Relaxed structures: ScInYN3

The amount of C in ScInYN3 was varied, by putting it in place of one N atom (next to 6 In) in cells of 36 and 12 atoms. In each cell the atoms and the lattice relaxed.

C substituting for N (next to 6 In) in ScInYN3 (P-3m1), 5.56% C, spin-polarized, relaxed in PBE (Quantum ESPRESSO):
{"group": "P-31m", "cell": {"a": 5.8, "c": 16.258}, "sites": [["C", "1b", 0, 0, 0.5], ["In", "6k", 0, 0.3328, 0.5852], ["N", "1a", 0, 0, 0], ["N", "2c", "1/3", "2/3", 0], ["N", "2d", "1/3", "2/3", 0.5], ["N", "6k", 0, 0.3328, 0.8429], ["N", "6k", 0, 0.3356, 0.33], ["Sc", "6k", 0, 0.3333, 0.0784], ["Y", "2e", 0, 0, 0.2459], ["Y", "4h", "1/3", "2/3", 0.2459]]}

C substituting for N (next to 6 In) in ScInYN3 (P-3m1), 16.7% C, relaxed in PBE (Quantum ESPRESSO):
12
Lattice="-3.3456 0 0 1.6728 -2.8974 0 0 0 16.451" pbc="T T T"
N 0 0 0
Sc 0 -1.932 1.275
N -1.673 -0.966 2.556
Y 0 0 3.998
N 0 -1.932 5.37
In -1.673 -0.966 6.758
C 0 0 8.225
In 0 -1.932 9.693
N -1.673 -0.966 11.081
Y 0 0 12.453
N 0 -1.932 13.895
Sc -1.673 -0.966 15.176
